Relaxed structures: Sc3TiSn2N2

In Sc3TiSn2N2, every Sc atom was replaced by Ga, Y, In or Lu. Each began in the structure of Sc3TiSn2N2, and the atoms and the lattice relaxed within its symmetry.

Sc3TiSn2N2 (P3m1), relaxed in vdW-DF3-opt2 (Quantum ESPRESSO):
{"group": "P3m1", "cell": {"a": 3.237, "c": 14.187}, "sites": [["N", "1c", "2/3", "1/3", 0.4264], ["N", "1c", "2/3", "1/3", 0.9169], ["Sc", "1a", 0, 0, 0.3432], ["Sc", "1a", 0, 0, 0.9999], ["Sc", "1b", "1/3", "2/3", 0.5106], ["Sn", "1a", 0, 0, 0.6816], ["Sn", "1b", "1/3", "2/3", 0.1719], ["Ti", "1b", "1/3", "2/3", 0.8423]]}

Sc3TiSn2N2 (P3m1), relaxed in r2SCAN+SOC (our DFT code):
{"group": "P3m1", "cell": {"a": 3.246, "c": 14.217}, "sites": [["N", "1c", "2/3", "1/3", 0.4264], ["N", "1c", "2/3", "1/3", 0.917], ["Sc", "1a", 0, 0, 0.3431], ["Sc", "1a", 0, 0, 0.9998], ["Sc", "1b", "1/3", "2/3", 0.5107], ["Sn", "1a", 0, 0, 0.6818], ["Sn", "1b", "1/3", "2/3", 0.1719], ["Ti", "1b", "1/3", "2/3", 0.842]]}

Ga3TiSn2N2 (P3m1), relaxed in PBEsol (our DFT code):
{"group": "P3m1", "cell": {"a": 3.161, "c": 17.732}, "sites": [["Ga", "1a", 0, 0, 0.018], ["Ga", "1a", 0, 0, 0.311], ["Ga", "1b", "1/3", "2/3", 0.4944], ["N", "1c", "2/3", "1/3", 0.4901], ["N", "1c", "2/3", "1/3", 0.8744], ["Sn", "1a", 0, 0, 0.6958], ["Sn", "1b", "1/3", "2/3", 0.1667], ["Ti", "1b", "1/3", "2/3", 0.8423]]}

Ga3TiSn2N2 (P3m1), relaxed in r2SCAN+SOC (our DFT code):
{"group": "P3m1", "cell": {"a": 3.172, "c": 18.684}, "sites": [["Ga", "1a", 0, 0, 0.0302], ["Ga", "1a", 0, 0, 0.3058], ["Ga", "1b", "1/3", "2/3", 0.4928], ["N", "1c", "2/3", "1/3", 0.4901], ["N", "1c", "2/3", "1/3", 0.8681], ["Sn", "1a", 0, 0, 0.6975], ["Sn", "1b", "1/3", "2/3", 0.169], ["Ti", "1b", "1/3", "2/3", 0.8393]]}

Ga3TiSn2N2 (P3m1), relaxed in HSE06 (our DFT code):
{"group": "P3m1", "cell": {"a": 3.164, "c": 19.219}, "sites": [["Ga", "1a", 0, 0, 0.0275], ["Ga", "1a", 0, 0, 0.3047], ["Ga", "1b", "1/3", "2/3", 0.4933], ["N", "1c", "2/3", "1/3", 0.4905], ["N", "1c", "2/3", "1/3", 0.868], ["Sn", "1a", 0, 0, 0.701], ["Sn", "1b", "1/3", "2/3", 0.1672], ["Ti", "1b", "1/3", "2/3", 0.8404]]}

Y3TiSn2N2 (P3m1), relaxed in r2SCAN (our DFT code):
{"group": "P3m1", "cell": {"a": 3.43, "c": 14.932}, "sites": [["N", "1c", "2/3", "1/3", 0.4298], ["N", "1c", "2/3", "1/3", 0.9056], ["Sn", "1a", 0, 0, 0.6911], ["Sn", "1b", "1/3", "2/3", 0.1691], ["Ti", "1b", "1/3", "2/3", 0.8399], ["Y", "1a", 0, 0, 0.3407], ["Y", "1a", 0, 0, 0.9968], ["Y", "1b", "1/3", "2/3", 0.5197]]}

Y3TiSn2N2 (P3m1), relaxed in PBEsol (our DFT code):
{"group": "P3m1", "cell": {"a": 3.385, "c": 14.897}, "sites": [["N", "1c", "2/3", "1/3", 0.4298], ["N", "1c", "2/3", "1/3", 0.9055], ["Sn", "1a", 0, 0, 0.691], ["Sn", "1b", "1/3", "2/3", 0.1691], ["Ti", "1b", "1/3", "2/3", 0.8402], ["Y", "1a", 0, 0, 0.3412], ["Y", "1a", 0, 0, 0.9966], ["Y", "1b", "1/3", "2/3", 0.5193]]}

Y3TiSn2N2 (P3m1), relaxed in r2SCAN+SOC (our DFT code):
{"group": "P3m1", "cell": {"a": 3.43, "c": 14.924}, "sites": [["N", "1c", "2/3", "1/3", 0.4298], ["N", "1c", "2/3", "1/3", 0.9056], ["Sn", "1a", 0, 0, 0.6912], ["Sn", "1b", "1/3", "2/3", 0.1691], ["Ti", "1b", "1/3", "2/3", 0.8398], ["Y", "1a", 0, 0, 0.3407], ["Y", "1a", 0, 0, 0.9968], ["Y", "1b", "1/3", "2/3", 0.5198]]}

Y3TiSn2N2 (P3m1), relaxed in HSE06 (our DFT code):
{"group": "P3m1", "cell": {"a": 3.411, "c": 14.913}, "sites": [["N", "1c", "2/3", "1/3", 0.43], ["N", "1c", "2/3", "1/3", 0.905], ["Sn", "1a", 0, 0, 0.6915], ["Sn", "1b", "1/3", "2/3", 0.1691], ["Ti", "1b", "1/3", "2/3", 0.84], ["Y", "1a", 0, 0, 0.341], ["Y", "1a", 0, 0, 0.9966], ["Y", "1b", "1/3", "2/3", 0.5196]]}

In3TiSn2N2 (P3m1), unstable to distortion according to a learned potential, relaxed in PBEsol (our DFT code):
{"group": "P3m1", "cell": {"a": 3.312, "c": 16.09}, "sites": [["In", "1a", 0, 0, 0.0197], ["In", "1a", 0, 0, 0.3516], ["In", "1b", "1/3", "2/3", 0.521], ["N", "1c", "2/3", "1/3", 0.4411], ["N", "1c", "2/3", "1/3", 0.8547], ["Sn", "1a", 0, 0, 0.678], ["Sn", "1b", "1/3", "2/3", 0.1925], ["Ti", "1b", "1/3", "2/3", 0.8341]]}

In3TiSn2N2 (P3m1), unstable to distortion according to a learned potential, relaxed in vdW-DF3-opt2 (Quantum ESPRESSO):
{"group": "P3m1", "cell": {"a": 3.344, "c": 16.356}, "sites": [["In", "1a", 0, 0, 0.0191], ["In", "1a", 0, 0, 0.3526], ["In", "1b", "1/3", "2/3", 0.5209], ["N", "1c", "2/3", "1/3", 0.4416], ["N", "1c", "2/3", "1/3", 0.853], ["Sn", "1a", 0, 0, 0.6784], ["Sn", "1b", "1/3", "2/3", 0.1928], ["Ti", "1b", "1/3", "2/3", 0.8341]]}

In3TiSn2N2 (P3m1), unstable to distortion according to a learned potential, relaxed in r2SCAN+SOC (our DFT code):
{"group": "P3m1", "cell": {"a": 3.319, "c": 16.48}, "sites": [["In", "1a", 0, 0, 0.0266], ["In", "1a", 0, 0, 0.3545], ["In", "1b", "1/3", "2/3", 0.5202], ["N", "1c", "2/3", "1/3", 0.4421], ["N", "1c", "2/3", "1/3", 0.8505], ["Sn", "1a", 0, 0, 0.6739], ["Sn", "1b", "1/3", "2/3", 0.1989], ["Ti", "1b", "1/3", "2/3", 0.826]]}

In3TiSn2N2 (P3m1), unstable to distortion according to a learned potential, relaxed in HSE06 (our DFT code):
{"group": "P3m1", "cell": {"a": 3.304, "c": 16.625}, "sites": [["In", "1a", 0, 0, 0.0223], ["In", "1a", 0, 0, 0.3582], ["In", "1b", "1/3", "2/3", 0.5224], ["N", "1c", "2/3", "1/3", 0.4446], ["N", "1c", "2/3", "1/3", 0.8481], ["Sn", "1a", 0, 0, 0.6741], ["Sn", "1b", "1/3", "2/3", 0.1994], ["Ti", "1b", "1/3", "2/3", 0.8236]]}

Lu3TiSn2N2 (P3m1), relaxed in PBEsol (our DFT code):
{"group": "P3m1", "cell": {"a": 3.316, "c": 14.522}, "sites": [["Lu", "1a", 0, 0, 0.3407], ["Lu", "1a", 0, 0, 0.9986], ["Lu", "1b", "1/3", "2/3", 0.5165], ["N", "1c", "2/3", "1/3", 0.4279], ["N", "1c", "2/3", "1/3", 0.9114], ["Sn", "1a", 0, 0, 0.6869], ["Sn", "1b", "1/3", "2/3", 0.1701], ["Ti", "1b", "1/3", "2/3", 0.8406]]}

Lu3TiSn2N2 (P3m1), relaxed in r2SCAN+SOC (our DFT code):
{"group": "P3m1", "cell": {"a": 3.35, "c": 14.544}, "sites": [["Lu", "1a", 0, 0, 0.3403], ["Lu", "1a", 0, 0, 0.9987], ["Lu", "1b", "1/3", "2/3", 0.5166], ["N", "1c", "2/3", "1/3", 0.4277], ["N", "1c", "2/3", "1/3", 0.9123], ["Sn", "1a", 0, 0, 0.6868], ["Sn", "1b", "1/3", "2/3", 0.1701], ["Ti", "1b", "1/3", "2/3", 0.8402]]}

Lu3TiSn2N2 (P3m1), relaxed in HSE06 (our DFT code):
{"group": "P3m1", "cell": {"a": 3.354, "c": 14.593}, "sites": [["Lu", "1a", 0, 0, 0.3404], ["Lu", "1a", 0, 0, 0.9982], ["Lu", "1b", "1/3", "2/3", 0.5175], ["N", "1c", "2/3", "1/3", 0.4282], ["N", "1c", "2/3", "1/3", 0.9103], ["Sn", "1a", 0, 0, 0.6881], ["Sn", "1b", "1/3", "2/3", 0.1698], ["Ti", "1b", "1/3", "2/3", 0.8401]]}

Ga3TiSn2N2 (P3m1), held on the lattice of Sc3TiSn2N2, relaxed in r2SCAN (our DFT code):
{"group": "P3m1", "cell": {"a": 3.246, "c": 14.225}, "sites": [["Ga", "1a", 0, 0, 0.0249], ["Ga", "1a", 0, 0, 0.35], ["Ga", "1b", "1/3", "2/3", 0.5136], ["N", "1c", "2/3", "1/3", 0.4385], ["N", "1c", "2/3", "1/3", 0.8685], ["Sn", "1a", 0, 0, 0.6683], ["Sn", "1b", "1/3", "2/3", 0.1926], ["Ti", "1b", "1/3", "2/3", 0.8363]]}

Ga3TiSn2N2 (P3m1), held on the lattice of Sc3TiSn2N2, relaxed in PBEsol (our DFT code):
{"group": "P3m1", "cell": {"a": 3.215, "c": 14.156}, "sites": [["Ga", "1a", 0, 0, 0.019], ["Ga", "1a", 0, 0, 0.3491], ["Ga", "1b", "1/3", "2/3", 0.5142], ["N", "1c", "2/3", "1/3", 0.4396], ["N", "1c", "2/3", "1/3", 0.874], ["Sn", "1a", 0, 0, 0.6707], ["Sn", "1b", "1/3", "2/3", 0.1898], ["Ti", "1b", "1/3", "2/3", 0.8363]]}

Ga3TiSn2N2 (P3m1), held on the lattice of Sc3TiSn2N2, relaxed in r2SCAN+SOC (our DFT code):
{"group": "P3m1", "cell": {"a": 3.246, "c": 14.217}, "sites": [["Ga", "1a", 0, 0, 0.0249], ["Ga", "1a", 0, 0, 0.35], ["Ga", "1b", "1/3", "2/3", 0.5136], ["N", "1c", "2/3", "1/3", 0.4385], ["N", "1c", "2/3", "1/3", 0.8684], ["Sn", "1a", 0, 0, 0.6683], ["Sn", "1b", "1/3", "2/3", 0.1926], ["Ti", "1b", "1/3", "2/3", 0.8364]]}

Ga3TiSn2N2 (P3m1), held on the lattice of Sc3TiSn2N2, relaxed in HSE06 (our DFT code):
{"group": "P3m1", "cell": {"a": 3.235, "c": 14.18}, "sites": [["Ga", "1a", 0, 0, 0.0245], ["Ga", "1a", 0, 0, 0.35], ["Ga", "1b", "1/3", "2/3", 0.514], ["N", "1c", "2/3", "1/3", 0.4391], ["N", "1c", "2/3", "1/3", 0.8674], ["Sn", "1a", 0, 0, 0.6683], ["Sn", "1b", "1/3", "2/3", 0.1931], ["Ti", "1b", "1/3", "2/3", 0.8363]]}
